Relaxed structures: CrCo3

Biaxial strain was applied to CrCo3 in the (001) plane. Positive strain is tensile. The atoms and the rest of the lattice relaxed, so that the only stress is the imposed one.

CrCo3 (I4/mmm), -1% biaxial strain in the (001) plane, spin-polarized, relaxed in PBEsol (VASP) (doubtful):
{"group": "I4/mmm", "cell": {"a": 3.413, "c": 6.954}, "sites": [["Co", "2b", 0, 0, 0.5], ["Co", "4d", 0, 0.5, 0.25], ["Cr", "2a", 0, 0, 0]]}

CrCo3 (I4/mmm), -0.5% biaxial strain in the (001) plane, spin-polarized, relaxed in PBEsol (VASP) (doubtful):
{"group": "I4/mmm", "cell": {"a": 3.43, "c": 6.917}, "sites": [["Co", "2b", 0, 0, 0.5], ["Co", "4d", 0, 0.5, 0.25], ["Cr", "2a", 0, 0, 0]]}

CrCo3 (I4/mmm), +0.5% biaxial strain in the (001) plane, spin-polarized, relaxed in PBEsol (VASP) (doubtful):
{"group": "I4/mmm", "cell": {"a": 3.464, "c": 6.851}, "sites": [["Co", "2b", 0, 0, 0.5], ["Co", "4d", 0, 0.5, 0.25], ["Cr", "2a", 0, 0, 0]]}

CrCo3 (I4/mmm), +1% biaxial strain in the (001) plane, spin-polarized, relaxed in PBEsol (VASP) (doubtful):
{"group": "I4/mmm", "cell": {"a": 3.482, "c": 6.819}, "sites": [["Co", "2b", 0, 0, 0.5], ["Co", "4d", 0, 0.5, 0.25], ["Cr", "2a", 0, 0, 0]]}

CrCo3 (I4/mmm), +1% biaxial strain in the (001) plane, other dimensions held, spin-polarized, relaxed in PBEsol (VASP) (doubtful):
{"group": "I4/mmm", "cell": {"a": 3.482, "c": 6.883}, "sites": [["Co", "2b", 0, 0, 0.5], ["Co", "4d", 0, 0.5, 0.25], ["Cr", "2a", 0, 0, 0]]}
